Relaxed structures: GaSe

Films of GaSe with (10-10) faces were cut to different thicknesses. Each has the bulk's composition, and bare surfaces. The in-plane lattice was held at the bulk's, and all atoms relaxed.

The (10-10) surface of GaSe (P63/mmc), 6.5 Å film, relaxed in PBE (GPAW):
8
Lattice="3.8267 0 0 0 6.7564 0 0 0 18.4395" pbc="T T F"
Se 0 1.689 6.636
Ga 1.913 0.199 7.762
Ga 1.913 3.179 7.762
Se 0 5.067 8.379
Se 1.913 1.689 10.061
Ga 0 3.577 10.678
Ga 0 6.558 10.678
Se 1.913 5.067 11.803

The (10-10) surface of GaSe (P63/mmc), 13.1 Å film, relaxed in PBE (GPAW):
16
Lattice="3.8267 0 0 0 6.7564 0 0 0 24.9668" pbc="T T F"
Se 0 1.689 6.462
Ga 1.913 0.17 7.62
Ga 1.913 3.208 7.62
Se 0 5.067 8.365
Se 1.913 1.689 9.79
Ga 0 3.41 10.826
Ga 0 6.725 10.826
Se 1.913 5.067 11.904
Se 0 1.689 13.063
Ga 1.913 0.032 14.141
Ga 1.913 3.346 14.141
Se 0 5.067 15.177
Se 1.913 1.689 16.602
Ga 0 3.549 17.347
Ga 0 6.586 17.347
Se 1.913 5.067 18.505
